Relaxed structures: Mg2AgInSe4

Biaxial strain was applied to Mg2AgInSe4 in the (100) plane. Positive strain is tensile. Indices refer to the conventional cell of the ordered crystal (I-42m). On the tetragonal axes of the simpler crystal in which Ag and In aren't told apart, (100) is of the type {110}. The atoms and the rest of the lattice relaxed, so that the only stress is the imposed one.

Mg2AgInSe4 (I-42m), -1.5% biaxial strain in the (100) plane, relaxed in r2SCAN:
{"group": "I222", "cell": {"a": 5.985, "b": 6.201, "c": 11.594}, "sites": [["Ag", "2a", 0, 0, 0], ["In", "2c", 0, 0, 0.5], ["Mg", "4j", 0, 0.5, 0.252], ["Se", "8k", 0.2468, 0.2437, 0.3707]]}

Mg2AgInSe4 (I-42m), -1.5% biaxial strain in the (100) plane, relaxed in PBEsol:
{"group": "I222", "cell": {"a": 5.945, "b": 6.164, "c": 11.546}, "sites": [["Ag", "2a", 0, 0, 0], ["In", "2c", 0, 0, 0.5], ["Mg", "4j", 0, 0.5, 0.2522], ["Se", "8k", 0.25, 0.2535, 0.8722]]}

Mg2AgInSe4 (I-42m), -1.5% biaxial strain in the (100) plane, relaxed in HSE06:
{"group": "I222", "cell": {"a": 5.993, "b": 6.206, "c": 11.622}, "sites": [["Ag", "2a", 0, 0, 0], ["In", "2c", 0, 0, 0.5], ["Mg", "4j", 0, 0.5, 0.2518], ["Se", "8k", 0.2457, 0.2429, 0.3707]]}

Mg2AgInSe4 (I-42m), -0.75% biaxial strain in the (100) plane, relaxed in r2SCAN:
{"group": "I222", "cell": {"a": 6.03, "b": 6.139, "c": 11.682}, "sites": [["Ag", "2a", 0, 0, 0], ["In", "2c", 0, 0, 0.5], ["Mg", "4j", 0, 0.5, 0.2509], ["Se", "8k", 0.2459, 0.2444, 0.3708]]}

Mg2AgInSe4 (I-42m), -0.75% biaxial strain in the (100) plane, relaxed in PBEsol:
{"group": "I222", "cell": {"a": 5.991, "b": 6.101, "c": 11.634}, "sites": [["Ag", "2a", 0, 0, 0], ["In", "2c", 0, 0, 0.5], ["Mg", "4j", 0, 0.5, 0.2511], ["Se", "8k", 0.2491, 0.2474, 0.3723]]}

Mg2AgInSe4 (I-42m), -0.75% biaxial strain in the (100) plane, relaxed in HSE06:
{"group": "I222", "cell": {"a": 6.038, "b": 6.145, "c": 11.711}, "sites": [["Ag", "2a", 0, 0, 0], ["In", "2c", 0, 0, 0.5], ["Mg", "4j", 0, 0.5, 0.2509], ["Se", "8k", 0.2448, 0.2435, 0.3709]]}

Mg2AgInSe4 (I-42m), +0.75% biaxial strain in the (100) plane, relaxed in r2SCAN:
{"group": "I222", "cell": {"a": 6.011, "b": 6.121, "c": 11.858}, "sites": [["Ag", "2a", 0, 0, 0], ["In", "2c", 0, 0, 0.5], ["Mg", "4j", 0, 0.5, 0.2509], ["Se", "8k", 0.2458, 0.2443, 0.629]]}

Mg2AgInSe4 (I-42m), +0.75% biaxial strain in the (100) plane, relaxed in PBEsol:
{"group": "I222", "cell": {"a": 5.97, "b": 6.081, "c": 11.81}, "sites": [["Ag", "2a", 0, 0, 0], ["In", "2c", 0, 0, 0.5], ["Mg", "4j", 0, 0.5, 0.251], ["Se", "8k", 0.249, 0.2474, 0.6275]]}

Mg2AgInSe4 (I-42m), +0.75% biaxial strain in the (100) plane, relaxed in HSE06:
{"group": "I222", "cell": {"a": 6.021, "b": 6.13, "c": 11.887}, "sites": [["Ag", "2a", 0, 0, 0], ["In", "2c", 0, 0, 0.5], ["Mg", "4j", 0, 0.5, 0.2508], ["Se", "8k", 0.2447, 0.2433, 0.6289]]}

Mg2AgInSe4 (I-42m), +1.5% biaxial strain in the (100) plane, relaxed in r2SCAN:
{"group": "I222", "cell": {"a": 5.945, "b": 6.167, "c": 11.947}, "sites": [["Ag", "2a", 0, 0, 0], ["In", "2c", 0, 0, 0.5], ["Mg", "4j", 0, 0.5, 0.2517], ["Se", "8k", 0.2464, 0.2436, 0.6289]]}

Mg2AgInSe4 (I-42m), +1.5% biaxial strain in the (100) plane, relaxed in PBEsol:
{"group": "I222", "cell": {"a": 5.902, "b": 6.126, "c": 11.898}, "sites": [["Ag", "2a", 0, 0, 0], ["In", "2c", 0, 0, 0.5], ["Mg", "4j", 0, 0.5, 0.2519], ["Se", "8k", 0.2498, 0.2466, 0.6273]]}

Mg2AgInSe4 (I-42m), +1.5% biaxial strain in the (100) plane, relaxed in HSE06:
{"group": "I222", "cell": {"a": 5.957, "b": 6.175, "c": 11.976}, "sites": [["Ag", "2a", 0, 0, 0], ["In", "2c", 0, 0, 0.5], ["Mg", "4j", 0, 0.5, 0.2516], ["Se", "8k", 0.2452, 0.2427, 0.6288]]}

Mg2AgInSe4 (I-42m), +1.5% biaxial strain in the (100) plane, other dimensions held, relaxed in r2SCAN:
{"group": "I222", "cell": {"a": 6.076, "b": 6.167, "c": 11.947}, "sites": [["Ag", "2a", 0, 0, 0], ["In", "2c", 0, 0, 0.5], ["Mg", "4j", 0, 0.5, 0.2507], ["Se", "8k", 0.2448, 0.2438, 0.6288]]}

Mg2AgInSe4 (I-42m), +1.5% biaxial strain in the (100) plane, other dimensions held, relaxed in PBEsol:
{"group": "I222", "cell": {"a": 6.036, "b": 6.126, "c": 11.898}, "sites": [["Ag", "2a", 0, 0, 0], ["In", "2c", 0, 0, 0.5], ["Mg", "4j", 0, 0.5, 0.2507], ["Se", "8k", 0.2482, 0.247, 0.6272]]}

Mg2AgInSe4 (I-42m), +1.5% biaxial strain in the (100) plane, other dimensions held, relaxed in HSE06:
{"group": "I222", "cell": {"a": 6.084, "b": 6.175, "c": 11.976}, "sites": [["Ag", "2a", 0, 0, 0], ["In", "2c", 0, 0, 0.5], ["Mg", "4j", 0, 0.5, 0.2506], ["Se", "8k", 0.2437, 0.2427, 0.6288]]}
